Relaxed structures: InAl5Sb6

One point defect at a time was put into InAl5Sb6: In vacancy; Sb vacancy (site 6 of 6). The perfect cell has 48 atoms. Its lattice was held, and the atoms relaxed.

A neutral In vacancy in InAl5Sb6 (Pm), 48-atom cell, spin-polarized, relaxed in r2SCAN:
47
Lattice="7.635 8.8358 0.0048 7.635 -8.8358 0.0048 -7.6418 0 -10.7954" pbc="T T T"
In -7.618 0 -10.794
Sb -0.025 0 -8.209
Sb -3.802 -2.216 -8.101
Sb 3.789 -2.203 -8.089
Sb -3.802 2.216 -8.101
Sb 3.789 2.203 -8.089
Sb -0.021 -4.391 -7.975
Sb 7.622 0 -7.967
Sb -0.021 4.391 -7.975
Al 2.545 -4.431 -7.192
Al 6.328 -2.219 -7.158
Al -1.256 -2.132 -7.164
Al -5.063 0 -7.238
Al 2.474 0 -7.226
Al -1.256 2.132 -7.164
Al 6.328 2.219 -7.158
Al 2.545 4.431 -7.192
Sb 10.203 0 -4.558
Sb 6.363 -6.632 -4.457
Sb 2.547 -4.449 -4.502
Sb 6.354 -2.206 -4.465
Sb 2.559 0 -4.513
Sb 6.354 2.206 -4.465
Sb 2.547 4.449 -4.502
Sb 6.363 6.632 -4.457
Al 5.078 -4.421 -3.603
Al 1.299 -2.22 -3.644
Al 8.92 -2.159 -3.591
Al 12.716 0 -3.595
Al 1.299 2.22 -3.644
Al 8.92 2.159 -3.591
Al 5.078 4.421 -3.603
Al 5.101 0 -3.542
Sb 1.404 -2.277 -0.971
Sb 1.404 2.277 -0.971
Sb 4.967 -4.447 -0.927
Sb 8.84 -1.776 -0.916
Sb 5.246 0 -0.851
Sb 12.643 0 -0.917
Sb 8.84 1.776 -0.916
Sb 4.967 4.447 -0.927
In 7.643 -4.244 -0.001
Al 3.899 -2.173 0.003
Al 11.365 -2.162 0.006
Al 3.899 2.173 0.003
Al 11.365 2.162 0.006
In 7.643 4.244 -0.001

A neutral In vacancy in InAl5Sb6 (Pm), 48-atom cell, spin-polarized, relaxed in PBEsol:
47
Lattice="7.5993 8.8111 0.0122 7.5993 -8.8111 0.0122 -7.6166 0 -10.765" pbc="T T T"
Sb -0.025 0 -8.288
Sb -3.781 -2.207 -8.077
Sb 3.754 -2.198 -8.057
Sb -3.781 2.207 -8.077
Sb 3.754 2.198 -8.057
Sb -0.031 -4.377 -7.953
Sb -0.031 4.377 -7.953
Sb 7.574 0 -7.936
Al 2.524 -4.425 -7.161
Al -1.24 -2.104 -7.152
Al -5.044 0 -7.219
Al 2.44 0 -7.203
Al -1.24 2.104 -7.152
Al 2.524 4.425 -7.161
Al 6.287 -2.215 -7.13
Al 6.287 2.215 -7.13
Sb 2.524 -4.446 -4.477
Sb 2.55 0 -4.495
Sb 10.136 0 -4.524
Sb 2.524 4.446 -4.477
Sb 6.332 -6.621 -4.443
Sb 6.317 -2.198 -4.444
Sb 6.317 2.198 -4.444
Sb 6.332 6.621 -4.443
Al 5.051 -4.412 -3.591
Al 1.293 -2.213 -3.63
Al 12.644 0 -3.568
Al 1.293 2.213 -3.63
Al 5.051 4.412 -3.591
Al 8.864 -2.152 -3.541
Al 5.079 0 -3.507
Al 8.864 2.152 -3.541
Sb 1.423 -2.256 -0.963
Sb 1.423 2.256 -0.963
Sb 4.943 -4.44 -0.919
Sb 8.723 -1.73 -0.868
Sb 12.557 0 -0.895
Sb 8.723 1.73 -0.868
Sb 4.943 4.44 -0.919
Sb 5.371 0 -0.817
In 7.616 -4.254 -0.001
Al 11.267 -2.16 0.016
Al 3.924 -2.143 0.002
In 0.013 0 -0.002
Al 3.924 2.143 0.002
Al 11.267 2.16 0.016
In 7.616 4.254 -0.001

A neutral Sb vacancy (site 6 of 6) in InAl5Sb6 (Pm), 48-atom cell, spin-polarized, relaxed in r2SCAN:
47
Lattice="7.635 8.8358 0.0048 7.635 -8.8358 0.0048 -7.6418 0 -10.7954" pbc="T T T"
Al -4.124 2.209 -9.906
Sb -3.808 -2.214 -8.132
Sb 3.827 -2.204 -8.127
Sb 3.81 2.209 -8.123
Sb -0.008 -4.426 -8.038
Sb 0.017 -0.072 -7.991
Sb 7.627 0.008 -8.033
Sb 0.017 4.489 -7.991
Al 2.655 -4.594 -7.563
Al -4.98 0.176 -7.568
Al 2.597 -0.005 -7.169
Al 6.338 2.209 -7.16
Al 2.597 4.423 -7.169
Al -1.31 -2.266 -7.098
Al 6.325 -2.152 -7.094
Al -0.723 2.209 -6.912
Sb 2.598 -4.483 -4.782
Sb 10.233 0.065 -4.777
Sb 2.575 -0.007 -4.49
Sb 2.575 4.425 -4.49
Sb 6.343 -2.142 -4.402
Sb 6.348 2.209 -4.448
Sb 6.343 6.56 -4.402
Sb 6.414 -6.627 -4.327
Al 5.046 -4.387 -3.664
Al 1.327 -2.282 -3.731
Al 8.962 -2.136 -3.726
Al 8.961 2.209 -3.734
Al 5.046 8.805 -3.664
Al 1.39 2.209 -3.517
Al 5.054 0.065 -3.437
Al 5.054 4.353 -3.437
Sb 4.923 -4.415 -1
Sb 1.345 -2.236 -1.043
Sb 8.98 -2.182 -1.038
Sb 12.558 -0.003 -0.995
Sb 8.967 2.209 -1.044
Sb 1.406 2.209 -0.831
Sb 4.833 0.172 -0.71
Sb 4.833 4.246 -0.71
In 7.552 -4.402 -0.07
In 7.549 0.008 -0.052
In 15.187 -0.016 -0.065
In 7.549 4.41 -0.052
Al 3.81 -2.2 -0.023
Al 11.445 -2.218 -0.018
Al 11.41 2.209 -0.028

A neutral Sb vacancy (site 6 of 6) in InAl5Sb6 (Pm), 48-atom cell, spin-polarized, relaxed in PBEsol (doubtful):
47
Lattice="7.5993 8.8111 0.0122 7.5993 -8.8111 0.0122 -7.6166 0 -10.765" pbc="T T T"
Al -4.136 2.203 -9.765
Sb -3.798 -2.196 -8.102
Sb 3.802 -2.209 -8.09
Sb 3.784 2.203 -8.091
Sb 0.004 -4.42 -8.021
Sb -0.001 -0.079 -7.973
Sb 7.603 0.015 -8.008
Sb -0.001 4.485 -7.973
Al 2.671 -4.636 -7.577
Al -4.928 0.23 -7.59
Al -1.309 -2.272 -7.068
Al 6.29 -2.134 -7.056
Al 2.565 -0.005 -7.14
Al 6.306 2.203 -7.136
Al 2.565 4.41 -7.14
Al -0.732 2.203 -6.883
Sb 2.587 -4.479 -4.801
Sb 10.187 0.073 -4.789
Sb 2.563 -0.009 -4.469
Sb 2.563 4.414 -4.469
Sb 6.311 -2.127 -4.37
Sb 6.32 2.203 -4.43
Sb 6.311 6.532 -4.37
Sb 6.395 -6.608 -4.28
Al 5.015 -4.375 -3.657
Al 1.326 -2.288 -3.728
Al 8.925 -2.118 -3.716
Al 8.925 2.203 -3.717
Al 5.015 8.78 -3.657
Al 1.397 2.203 -3.485
Al 5.028 0.075 -3.403
Al 5.028 4.33 -3.403
Sb 4.89 -4.4 -0.998
Sb 1.332 -2.23 -1.044
Sb 8.931 -2.175 -1.032
Sb 12.49 -0.006 -0.986
Sb 8.913 2.203 -1.032
Sb 1.43 2.203 -0.8
Sb 4.779 0.207 -0.68
Sb 4.779 4.198 -0.68
In 7.512 -4.396 -0.073
In 7.494 0.005 -0.053
In 15.111 -0.009 -0.061
In 7.494 4.4 -0.053
Al 3.789 -2.185 -0.014
Al 11.389 -2.221 -0.002
Al 11.349 2.203 -0.014
